Relaxed structures: NbPd3

In NbPd3, one Pd atom in 27 (site 1 of 2) was replaced by Na, Zr or Hf. All runs used one cell of 36 atoms, in which the atoms and the lattice relaxed.

Na substituting for Pd (site 1 of 2) in NbPd3 (I4/mmm), 1 in 27, relaxed in r2SCAN:
{"group": "I4/mmm", "cell": {"a": 11.763, "c": 7.992}, "sites": [["Na", "2b", 0, 0, 0.5], ["Nb", "2a", 0, 0, 0], ["Nb", "8h", 0.1736, 0.1736, 0.5], ["Nb", "8i", 0, 0.3345, 0], ["Pd", "4d", 0, 0.5, 0.25], ["Pd", "8h", 0.1661, 0.1661, 0], ["Pd", "8j", 0, 0.3322, 0.5], ["Pd", "16k", 0.1662, 0.3338, 0.25], ["Pd", "16n", 0, 0.1664, 0.2516]]}

Na substituting for Pd (site 1 of 2) in NbPd3 (I4/mmm), 1 in 27, relaxed in PBEsol:
{"group": "I4/mmm", "cell": {"a": 11.688, "c": 7.938}, "sites": [["Na", "2b", 0, 0, 0.5], ["Nb", "2a", 0, 0, 0], ["Nb", "8h", 0.1734, 0.1734, 0.5], ["Nb", "8i", 0, 0.3344, 0], ["Pd", "4d", 0, 0.5, 0.25], ["Pd", "8h", 0.1662, 0.1662, 0], ["Pd", "8j", 0, 0.3322, 0.5], ["Pd", "16k", 0.1663, 0.3337, 0.25], ["Pd", "16n", 0, 0.1666, 0.2509]]}

Na substituting for Pd (site 1 of 2) in NbPd3 (I4/mmm), 1 in 27, relaxed in r2SCAN+SOC:
{"group": "I4/mmm", "cell": {"a": 11.762, "c": 7.993}, "sites": [["Na", "2b", 0, 0, 0.5], ["Nb", "2a", 0, 0, 0], ["Nb", "8h", 0.1735, 0.1735, 0.5], ["Nb", "8i", 0, 0.3345, 0], ["Pd", "4d", 0, 0.5, 0.25], ["Pd", "8h", 0.1662, 0.1662, 0], ["Pd", "8j", 0, 0.3322, 0.5], ["Pd", "16k", 0.1662, 0.3338, 0.25], ["Pd", "16n", 0, 0.1664, 0.2514]]}

Na substituting for Pd (site 1 of 2) in NbPd3 (I4/mmm), 1 in 27, relaxed in HSE06:
{"group": "I4/mmm", "cell": {"a": 11.725, "c": 7.972}, "sites": [["Na", "2b", 0, 0, 0.5], ["Nb", "2a", 0, 0, 0], ["Nb", "8h", 0.174, 0.174, 0.5], ["Nb", "8i", 0, 0.3346, 0], ["Pd", "4d", 0, 0.5, 0.25], ["Pd", "8h", 0.1662, 0.1662, 0], ["Pd", "8j", 0, 0.3324, 0.5], ["Pd", "16k", 0.1662, 0.3338, 0.25], ["Pd", "16n", 0, 0.1663, 0.2515]]}

Zr substituting for Pd (site 1 of 2) in NbPd3 (I4/mmm), 1 in 27, relaxed in r2SCAN:
{"group": "I4/mmm", "cell": {"a": 11.771, "c": 8.04}, "sites": [["Nb", "2a", 0, 0, 0], ["Nb", "8h", 0.1741, 0.1741, 0.5], ["Nb", "8i", 0, 0.3376, 0], ["Pd", "4d", 0, 0.5, 0.25], ["Pd", "8h", 0.1646, 0.1646, 0], ["Pd", "8j", 0, 0.3313, 0.5], ["Pd", "16k", 0.166, 0.334, 0.25], ["Pd", "16n", 0, 0.1665, 0.2495], ["Zr", "2b", 0, 0, 0.5]]}

Zr substituting for Pd (site 1 of 2) in NbPd3 (I4/mmm), 1 in 27, relaxed in PBEsol:
{"group": "I4/mmm", "cell": {"a": 11.697, "c": 7.98}, "sites": [["Nb", "2a", 0, 0, 0], ["Nb", "8h", 0.1738, 0.1738, 0.5], ["Nb", "8i", 0, 0.3373, 0], ["Pd", "4d", 0, 0.5, 0.25], ["Pd", "8h", 0.1648, 0.1648, 0], ["Pd", "8j", 0, 0.3314, 0.5], ["Pd", "16k", 0.166, 0.334, 0.25], ["Pd", "16n", 0, 0.1665, 0.2495], ["Zr", "2b", 0, 0, 0.5]]}

Zr substituting for Pd (site 1 of 2) in NbPd3 (I4/mmm), 1 in 27, relaxed in r2SCAN+SOC:
{"group": "I4/mmm", "cell": {"a": 11.77, "c": 8.041}, "sites": [["Nb", "2a", 0, 0, 0], ["Nb", "8h", 0.1741, 0.1741, 0.5], ["Nb", "8i", 0, 0.3376, 0], ["Pd", "4d", 0, 0.5, 0.25], ["Pd", "8h", 0.1646, 0.1646, 0], ["Pd", "8j", 0, 0.3313, 0.5], ["Pd", "16k", 0.166, 0.334, 0.25], ["Pd", "16n", 0, 0.1665, 0.2495], ["Zr", "2b", 0, 0, 0.5]]}

Zr substituting for Pd (site 1 of 2) in NbPd3 (I4/mmm), 1 in 27, relaxed in HSE06:
{"group": "I4/mmm", "cell": {"a": 11.733, "c": 8.02}, "sites": [["Nb", "2a", 0, 0, 0], ["Nb", "8h", 0.1745, 0.1745, 0.5], ["Nb", "8i", 0, 0.3381, 0], ["Pd", "4d", 0, 0.5, 0.25], ["Pd", "8h", 0.1645, 0.1645, 0], ["Pd", "8j", 0, 0.3314, 0.5], ["Pd", "16k", 0.166, 0.334, 0.25], ["Pd", "16n", 0, 0.1664, 0.2497], ["Zr", "2b", 0, 0, 0.5]]}

Hf substituting for Pd (site 1 of 2) in NbPd3 (I4/mmm), 1 in 27, relaxed in r2SCAN:
{"group": "I4/mmm", "cell": {"a": 11.768, "c": 8.037}, "sites": [["Hf", "2b", 0, 0, 0.5], ["Nb", "2a", 0, 0, 0], ["Nb", "8h", 0.1741, 0.1741, 0.5], ["Nb", "8i", 0, 0.3373, 0], ["Pd", "4d", 0, 0.5, 0.25], ["Pd", "8h", 0.1644, 0.1644, 0], ["Pd", "8j", 0, 0.3318, 0.5], ["Pd", "16k", 0.166, 0.334, 0.25], ["Pd", "16n", 0, 0.166, 0.251]]}

Hf substituting for Pd (site 1 of 2) in NbPd3 (I4/mmm), 1 in 27, relaxed in PBEsol:
{"group": "I4/mmm", "cell": {"a": 11.694, "c": 7.976}, "sites": [["Hf", "2b", 0, 0, 0.5], ["Nb", "2a", 0, 0, 0], ["Nb", "8h", 0.1739, 0.1739, 0.5], ["Nb", "8i", 0, 0.337, 0], ["Pd", "4d", 0, 0.5, 0.25], ["Pd", "8h", 0.1646, 0.1646, 0], ["Pd", "8j", 0, 0.3318, 0.5], ["Pd", "16k", 0.166, 0.334, 0.25], ["Pd", "16n", 0, 0.1661, 0.2507]]}

Hf substituting for Pd (site 1 of 2) in NbPd3 (I4/mmm), 1 in 27, relaxed in r2SCAN+SOC:
{"group": "I4/mmm", "cell": {"a": 11.767, "c": 8.035}, "sites": [["Hf", "2b", 0, 0, 0.5], ["Nb", "2a", 0, 0, 0], ["Nb", "8h", 0.1744, 0.1744, 0.5], ["Nb", "8i", 0, 0.3373, 0], ["Pd", "4d", 0, 0.5, 0.25], ["Pd", "8h", 0.1643, 0.1643, 0], ["Pd", "8j", 0, 0.3318, 0.5], ["Pd", "16k", 0.166, 0.334, 0.25], ["Pd", "16n", 0, 0.166, 0.2512]]}

Hf substituting for Pd (site 1 of 2) in NbPd3 (I4/mmm), 1 in 27, relaxed in HSE06:
{"group": "I4/mmm", "cell": {"a": 11.729, "c": 8.018}, "sites": [["Hf", "2b", 0, 0, 0.5], ["Nb", "2a", 0, 0, 0], ["Nb", "8h", 0.1748, 0.1748, 0.5], ["Nb", "8i", 0, 0.3379, 0], ["Pd", "4d", 0, 0.5, 0.25], ["Pd", "8h", 0.1642, 0.1642, 0], ["Pd", "8j", 0, 0.3318, 0.5], ["Pd", "16k", 0.166, 0.334, 0.25], ["Pd", "16n", 0, 0.166, 0.2509]]}
